Relaxed structures: ZnS

Hydrostatic pressure was applied to ZnS. The atoms and the lattice relaxed at each pressure.

ZnS (F-43m), relaxed in r2SCAN+D3(BJ) (GPAW):
{"group": "F-43m", "cell": {"a": 5.35}, "sites": [["S", "4c", 0.25, 0.25, 0.25], ["Zn", "4a", 0, 0, 0]]}

ZnS (F-43m), at 1.5 GPa, relaxed in r2SCAN+D3(BJ) (GPAW):
{"group": "F-43m", "cell": {"a": 5.319}, "sites": [["S", "4c", 0.25, 0.25, 0.25], ["Zn", "4a", 0, 0, 0]]}

ZnS (F-43m), at 3 GPa, relaxed in r2SCAN+D3(BJ) (GPAW):
{"group": "F-43m", "cell": {"a": 5.291}, "sites": [["S", "4c", 0.25, 0.25, 0.25], ["Zn", "4a", 0, 0, 0]]}

ZnS (F-43m), at 4.5 GPa, relaxed in r2SCAN+D3(BJ) (GPAW):
{"group": "F-43m", "cell": {"a": 5.264}, "sites": [["S", "4c", 0.25, 0.25, 0.25], ["Zn", "4a", 0, 0, 0]]}

ZnS (F-43m), at 6 GPa, relaxed in PBEsol (VASP):
{"group": "F-43m", "cell": {"a": 5.243}, "sites": [["S", "4c", 0.25, 0.25, 0.25], ["Zn", "4a", 0, 0, 0]]}

ZnS (F-43m), at 6 GPa, relaxed in WC (GPAW):
{"group": "F-43m", "cell": {"a": 5.239}, "sites": [["S", "4c", 0.25, 0.25, 0.25], ["Zn", "4a", 0, 0, 0]]}

ZnS (F-43m), at 6 GPa, relaxed in r2SCAN+D3(BJ) (GPAW):
{"group": "F-43m", "cell": {"a": 5.239}, "sites": [["S", "4c", 0.25, 0.25, 0.25], ["Zn", "4a", 0, 0, 0]]}
